Relaxed structures: Mo6TlSe8

In Mo6TlSe8, one Se atom in 16 (3-fold site) was replaced by S or Br. All runs used one cell of 30 atoms, in which the atoms and the lattice relaxed.

Mo6TlSe8 (R-3), relaxed in PBEsol (VASP):
{"group": "R-3", "cell": {"a": 9.475, "c": 12.107}, "sites": [["Mo", "18f", 0.012, 0.1682, 0.4073], ["Se", "6c", 0, 0, 0.245], ["Se", "18f", 0.0053, 0.3654, 0.248], ["Tl", "3a", 0, 0, 0]]}

Mo6TlSe8 (R-3), relaxed in SCAN (VASP):
{"group": "R-3", "cell": {"a": 9.668, "c": 12.229}, "sites": [["Mo", "18f", 0.01, 0.1631, 0.4098], ["Se", "6c", 0, 0, 0.2477], ["Se", "18f", 0.0112, 0.3683, 0.2493], ["Tl", "3a", 0, 0, 0]]}

S substituting for Se (3-fold site) in Mo6TlSe8 (R-3), 1 in 16, relaxed in PBEsol (VASP):
{"group": "R3", "cell": {"a": 9.471, "c": 24.076}, "sites": [["Mo", "9b", 0.0119, 0.8438, 0.2966], ["Mo", "9b", 0.0126, 0.8437, 0.796], ["Mo", "9b", 0.1675, 0.0123, 0.7025], ["Mo", "9b", 0.1683, 0.0119, 0.203], ["S", "3a", 0, 0, 0.6271], ["Se", "3a", 0, 0, 0.1216], ["Se", "3a", 0, 0, 0.3787], ["Se", "3a", 0, 0, 0.8774], ["Se", "9b", 0.0044, 0.6388, 0.3754], ["Se", "9b", 0.0055, 0.6406, 0.876], ["Se", "9b", 0.032, 0.3387, 0.9571], ["Se", "9b", 0.0327, 0.3382, 0.4567], ["Tl", "3a", 0, 0, 0.5058], ["Tl", "3a", 0, 0, 0.9995]]}

Br substituting for Se (3-fold site) in Mo6TlSe8 (R-3), 1 in 16, relaxed in PBEsol (VASP):
{"group": "R3", "cell": {"a": 9.506, "c": 24.198}, "sites": [["Br", "3a", 0, 0, 0.6213], ["Mo", "9b", 0.0117, 0.8437, 0.7962], ["Mo", "9b", 0.0128, 0.8442, 0.2962], ["Mo", "9b", 0.1678, 0.0129, 0.2041], ["Mo", "9b", 0.1679, 0.0118, 0.7051], ["Se", "3a", 0, 0, 0.1228], ["Se", "3a", 0, 0, 0.377], ["Se", "3a", 0, 0, 0.8774], ["Se", "9b", 0.0058, 0.6394, 0.8756], ["Se", "9b", 0.0059, 0.6381, 0.3751], ["Se", "9b", 0.0335, 0.3385, 0.4575], ["Se", "9b", 0.0361, 0.3386, 0.9588], ["Tl", "3a", 0, 0, 0], ["Tl", "3a", 0, 0, 0.4961]]}

Br substituting for Se (3-fold site) in Mo6TlSe8 (R-3), 1 in 16, relaxed in SCAN (VASP):
{"group": "R3", "cell": {"a": 9.697, "c": 24.462}, "sites": [["Br", "3a", 0, 0, 0.3787], ["Mo", "9b", 0.01, 0.163, 0.2936], ["Mo", "9b", 0.0116, 0.1629, 0.7946], ["Mo", "9b", 0.1629, 0.1532, 0.205], ["Mo", "9b", 0.1639, 0.153, 0.7048], ["Se", "3a", 0, 0, 0.1237], ["Se", "3a", 0, 0, 0.6241], ["Se", "3a", 0, 0, 0.8758], ["Se", "9b", 0.0109, 0.3697, 0.8754], ["Se", "9b", 0.0117, 0.372, 0.3738], ["Se", "9b", 0.0361, 0.6911, 0.4581], ["Se", "9b", 0.0374, 0.6919, 0.959], ["Tl", "3a", 0, 0, 0.0001], ["Tl", "3a", 0, 0, 0.5049]]}
